Relaxed structures: CdZn2O3

Biaxial strain was applied to CdZn2O3 in the (001) plane. Positive strain is tensile. Indices refer to the conventional cell of the ordered crystal (Imm2). The atoms and the rest of the lattice relaxed, so that the only stress is the imposed one.

CdZn2O3 (Imm2), +1% biaxial strain in the (001) plane, relaxed in PBEsol (VASP):
{"group": "Imm2", "cell": {"a": 3.345, "b": 10.146, "c": 4.663}, "sites": [["Cd", "2a", 0, 0, 0.0074], ["O", "2b", 0, 0.5, 0.2031], ["O", "4d", 0, 0.1803, 0.2703], ["Zn", "4d", 0, 0.3301, 0.9994]]}

CdZn2O3 (Imm2), +2% biaxial strain in the (001) plane, relaxed in PBEsol (VASP):
{"group": "Imm2", "cell": {"a": 3.378, "b": 10.246, "c": 4.583}, "sites": [["Cd", "2a", 0, 0, 0.008], ["O", "2b", 0, 0.5, 0.2018], ["O", "4d", 0, 0.1802, 0.2707], ["Zn", "4d", 0, 0.3301, 0.9994]]}

CdZn2O3 (Imm2), +3% biaxial strain in the (001) plane, relaxed in PBEsol (VASP):
{"group": "Imm2", "cell": {"a": 3.411, "b": 10.347, "c": 4.5}, "sites": [["Cd", "2a", 0, 0, 0.0086], ["O", "2b", 0, 0.5, 0.2004], ["O", "4d", 0, 0.18, 0.2711], ["Zn", "4d", 0, 0.3301, 0.9994]]}

CdZn2O3 (Imm2), +3% biaxial strain in the (001) plane, other dimensions held, relaxed in PBEsol (VASP):
{"group": "Imm2", "cell": {"a": 3.411, "b": 10.347, "c": 4.741}, "sites": [["Cd", "2a", 0, 0, 0.9943], ["O", "2b", 0, 0.5, 0.796], ["O", "4d", 0, 0.1799, 0.7303], ["Zn", "4d", 0, 0.3301, 0.9996]]}
